Computed properties of Zn4SnSSe4 (R3m)

This crystal was modelled from Pb4SnSSe4 (R3m; itself made from Pb4SnSe5 by substitution) by replacing Pb by Zn.

PBEsol: plane-wave DFT (our DFT code), gave the structure
r2SCAN: meta-GGA DFT (our DFT code), relaxed for itself

Computing times, on virtual CPUs of a shared AMD EPYC server
Method | k-points | One run
PBEsol (our DFT code) | 9×9×9 | 2.3 min on 1 CPU
r2SCAN (our DFT code) | 9×9×9 | 1.9 min on 1 CPU
HSE06 (VASP) | 5×5×5 | not given
One run is the wall time to compute the 10-atom cell from scratch, at fixed geometry with those k-points, plus any analysis of its bands, orbitals and charges, which differs between methods.

A machine-learned potential finds that this structure, once disturbed, distorts and gains at least 167 meV per atom. The formation energy's elemental references include the S8 molecule. The density of states is a broadened average over interpolated bands, and can be 20% or more from the value at the Fermi level itself.

The crystal is trigonal (R3m). Its primitive cell in extended XYZ format, in Å:
10
Lattice="-3.7819 0 0 1.891 -3.2752 0 1.891 1.0917 15.4832" pbc="T T T"
S 0 0 13.619
Se 1.891 -1.092 7.751
Se 0 -2.183 10.789
Se 0 -2.183 1.759
Se 0 0 4.709
Sn 0 -2.183 15.386
Zn -1.891 -1.092 3.321
Zn 0 -2.183 6.311
Zn 0 0 9.265
Zn 1.891 -1.092 12.247

At 0 K, PBEsol finds no imaginary vibration at the zone centre, though r2SCAN finds a vibration that is very soft or unstable.

Property | Method and value
Formation energy (eV/atom) | PBEsol gives −0.436, r2SCAN gives −0.513
Volume per atom (Å³) | PBEsol gives 19.18, r2SCAN gives 19.83
Density of states at E_F (states/eV per atom) | PBEsol gives 0.12, r2SCAN gives 0.12
Highest phonon at Γ (cm⁻¹) | PBEsol gives 226, r2SCAN gives 224

It has no band gap in PBEsol. The hybrid HSE06 in our DFT code has no result, as it relaxes the crystal to another structure. The machine-learned potential PET-MAD-S 1.6 has no result, as it relaxes the crystal to another structure.